Trigonal PtAuAg2 from first principles

PtAuAg2 was built from AuAg (Fddd) by relaxing it anew from the CuPt type structure, then making a 3 + 3 superlattice of Au and Pt (0001) planes ({111} on the underlying cubic axes).

How was it computed?
r2SCAN: meta-GGA DFT (VASP), gave the structure
PBEsol: plane-wave DFT (VASP), relaxed for itself
MACE-MPA-0: machine-learned potential, relaxed for itself

Computing times, on virtual CPUs of a shared Intel Xeon server
Method | k-points | One run
r2SCAN (VASP) | 12×12×1 | 4.5 min on 2 CPUs
PBEsol (VASP) | 12×12×1 | 5.1 min on 1 CPU
MACE-MPA-0 | n/a | under 1 s on 1 CPU
One run is the wall time to compute the 12-atom cell from scratch, at fixed geometry with those k-points, plus any analysis of its bands, orbitals and charges, which differs between methods.

The density of states is a broadened average over interpolated bands, and can be 20% or more from the value at the Fermi level itself.

What does the calculation predict?
Property | r2SCAN | PBEsol | MACE-MPA-0
Formation energy (eV/atom) | −0.056 | −0.036 | −0.033
Volume per atom (Å³) | 16.69 | 16.16 | 17.11
Bulk modulus (GPa) | n/a | n/a | 132
Density of states within 0.4 eV of E_F (states/eV per atom) | 0.34 | 0.36 | n/a

It has no band gap in r2SCAN.

What is known of its stability?
At 0 K, PBEsol finds no imaginary vibration at the zone centre.

Where are the atoms?
The crystal is trigonal (P-3m1). Its primitive cell in extended XYZ format, in Å:
12
Lattice="1.4233 -2.4653 0 -2.8466 0 0 0 0 -28.542" pbc="T T T"
Ag 0 0 -28.418
Ag 0 0 -14.395
Ag -1.423 -0.822 -9.548
Ag -1.423 -0.822 -23.744
Ag 0 -1.644 -4.723
Ag 0 -1.644 -19.069
Pt 0 -1.644 -26.086
Pt 0 0 -21.406
Pt -1.423 -0.822 -16.727
Au 0 -1.644 -11.972
Au 0 0 -7.135
Au -1.423 -0.822 -2.299